Computed properties of Pt2CuIn (Pmmm)

This crystal was built from Pt2CuIn (I4/mmm) by relaxing it anew from a structure of space group Pmmm.

How was it computed?
The geometry is from r2SCAN (our DFT code, 500 eV cutoff) under symmetry constraints. Values from PBEsol (our DFT code) follow a separate relaxation.

Computing times, on virtual CPUs of a shared AMD EPYC server
Method | k-points | One run
r2SCAN (our DFT code) | 12×10×6 | 48 s on 1 CPU
PBEsol (our DFT code) | 12×10×6 | 34 s on 1 CPU
LAK (VASP) | 12×10×6 | not given
SCAN+rVV10 (VASP) | 12×10×6 | not given
HSE06 (our DFT code) | 10×8×5 | 52 s on 2 CPUs
HISS+SOC (our DFT code) | 10×8×5 | 1.9 min on 8 CPUs
One run is the wall time to compute the 4-atom cell from scratch, at fixed geometry with those k-points, plus any analysis of its bands, orbitals and charges, which differs between methods.

The plasma energy is the unscreened one, from the bands' slopes on the Fermi surface, which was sampled on a fine grid of its own, and not on the k-mesh. It is not the plasmon's energy, which is shifted by transitions between bands. Among metals that have been measured, Drude fits to optical data mostly come within 10% of such values for simple and noble metals. They are up to about 40% lower for transition metals and their compounds, and lower still for strongly correlated ones. The mean over directions is a root mean square. Spin-orbit coupling can matter with Pt: in tests on metals with 5d elements, it lowered the plasma energy by 5% typically and 17% at most. The resistivity is only the part that phonons cause in a perfect, ordered crystal, by the Boltzmann equation with harmonic phonons and no thermal expansion. In tests, half of 74 compounds measured 1.1 to 2 times r2SCAN's value, or 1.2 to 2.1 times PBEsol's, in part from their defects. A quarter measured more, carbides often several times as much, and a few about a third less than was computed. Spin-orbit coupling is left out, and can matter with Pt: in tests with Ta, W, Re, Ir and Pt, leaving it out put the resistivity 4 to 36% low. The mean over directions is the inverse of the mean conductivity, and is near a polycrystal's value.

Where are the atoms?
The crystal is orthorhombic (Pmmm). Its primitive cell in extended XYZ format, in Å:
4
Lattice="2.9411 0 0 0 3.6389 0 0 0 5.7631" pbc="T T T"
Cu 1.471 1.819 0
In 1.471 1.819 2.882
Pt 0 0 1.359
Pt 0 0 4.404

What is known of its stability?
At 0 K, r2SCAN finds no imaginary vibration in a supercell of 128 atoms. In r2SCAN another structure, of space group I4/mmm, lies 46 meV/atom lower.

What does the calculation predict?
Property | Method and value
Formation energy (eV/atom) | r2SCAN gives −0.393, PBEsol gives −0.329
Volume per atom (Å³) | r2SCAN gives 15.42, PBEsol gives 15.18
Resistivity from phonons at 300 K (mean over directions), in μΩ cm | r2SCAN gives 3.97, PBEsol gives 4.07
Drude plasma energy (mean over directions), in eV | r2SCAN gives 6.41, PBEsol gives 6.29

It has no band gap in r2SCAN. It has none in HSE06 or HISS+SOC either.